Relaxed structures: MgScTiS4

One point defect at a time was put into MgScTiS4: Mg vacancy; Sc-on-Mg antisite. The perfect cell has 28 atoms. Its lattice was held, and the atoms relaxed.

A neutral Mg vacancy in MgScTiS4 (Imma), 28-atom cell, spin-polarized, relaxed in r2SCAN:
27
Lattice="-7.3758 0 0 0 -7.4904 0 0 0 10.5326" pbc="T T T"
Sc 0 -7.445 0.07
Sc 0 -3.79 0.07
S -5.621 -1.873 0.133
S -1.755 -1.873 0.133
S 0 -3.511 2.591
Ti -5.307 -1.873 2.595
Ti -2.069 -1.873 2.595
S 0 -0.235 2.591
S -3.688 -3.615 2.68
S -3.688 -0.13 2.68
Mg 0 -5.618 3.849
S -5.417 -1.873 5.093
S -1.958 -1.873 5.093
Sc -3.688 -7.449 5.266
Sc -3.688 -3.786 5.266
S -5.482 -5.618 5.432
S -1.894 -5.618 5.432
Mg 0 -1.873 6.497
S -3.688 -7.281 7.846
S -3.688 -3.954 7.846
S 0 -7.37 7.948
S 0 -3.866 7.948
Ti -5.644 -5.618 8.018
Ti -1.732 -5.618 8.018
Mg -3.688 -1.873 9.178
S -5.597 -5.618 10.352
S -1.779 -5.618 10.352

A neutral Mg vacancy in MgScTiS4 (Imma), 28-atom cell, spin-polarized, relaxed in PBEsol:
27
Lattice="-7.1937 0 0 0 -7.4678 0 0 0 10.4486" pbc="T T T"
Sc 0 -7.401 0.036
Sc 0 -3.8 0.036
S -5.501 -1.867 0.145
S -1.692 -1.867 0.145
S -3.597 -3.583 2.616
S 0 -3.51 2.57
Ti -5.241 -1.867 2.589
Ti -1.952 -1.867 2.589
S -3.597 -0.151 2.616
S 0 -0.224 2.57
Mg 0 -5.601 3.828
S -5.305 -1.867 5.048
S -1.888 -1.867 5.048
Sc -3.597 -7.434 5.165
Sc -3.597 -3.768 5.165
S -5.342 -5.601 5.413
S -1.852 -5.601 5.413
Mg 0 -1.867 6.539
S -3.597 -7.302 7.76
S -3.597 -3.9 7.76
S 0 -7.299 7.899
S 0 -3.903 7.899
Ti -5.403 -5.601 7.964
Ti -1.791 -5.601 7.964
Mg -3.597 -1.867 9.13
S -5.406 -5.601 10.29
S -1.787 -5.601 10.29

A neutral Sc-on-Mg antisite in MgScTiS4 (Imma), 28-atom cell, spin-polarized, relaxed in r2SCAN:
28
Lattice="-7.3758 0 0 0 -7.4904 0 0 0 10.5326" pbc="T T T"
S -5.615 -1.873 0.115
S -1.76 -1.873 0.115
Sc -3.688 -5.618 1.361
S 0 -3.622 2.564
Ti -5.604 -1.873 2.635
Ti -1.772 -1.873 2.635
S 0 -0.123 2.564
S -3.688 -3.574 2.693
S -3.688 -0.171 2.693
Mg 0 -5.618 3.964
S -5.448 -1.873 5.143
S -1.928 -1.873 5.143
Sc -3.688 -3.735 5.294
Sc -3.688 -0.01 5.294
S -5.436 -5.618 5.387
S -1.94 -5.618 5.387
Mg 0 -1.873 6.601
S -3.688 -7.329 7.855
Ti -5.534 -5.618 7.872
Ti -1.842 -5.618 7.872
S -3.688 -3.907 7.855
S 0 -7.334 7.956
S 0 -3.902 7.956
Mg -3.688 -1.873 9.181
S -5.618 -5.618 10.41
S -1.758 -5.618 10.41
Sc 0 -3.703 10.519
Sc 0 -0.043 10.519

A neutral Sc-on-Mg antisite in MgScTiS4 (Imma), 28-atom cell, spin-polarized, relaxed in PBEsol:
28
Lattice="-7.1937 0 0 0 -7.4678 0 0 0 10.4486" pbc="T T T"
Sc 0 -3.7 0.005
Sc 0 -0.034 0.005
S -5.455 -1.867 0.12
S -1.739 -1.867 0.12
Sc -3.597 -5.601 1.42
S 0 -3.638 2.557
Ti -5.565 -1.867 2.551
Ti -1.629 -1.867 2.551
S 0 -0.096 2.557
S -3.597 -3.515 2.669
S -3.597 -0.219 2.669
Mg 0 -5.601 3.955
S -5.318 -1.867 5.033
S -1.876 -1.867 5.033
Sc -3.597 -3.728 5.267
Sc -3.597 -0.006 5.267
S -5.314 -5.601 5.397
S -1.88 -5.601 5.397
Mg 0 -1.867 6.503
S -3.597 -7.232 7.8
S -3.597 -3.969 7.8
S 0 -7.366 7.899
Ti -5.538 -5.601 7.857
Ti -1.655 -5.601 7.857
S 0 -3.836 7.899
Mg -3.597 -1.867 9.002
S -5.459 -5.601 10.322
S -1.734 -5.601 10.322
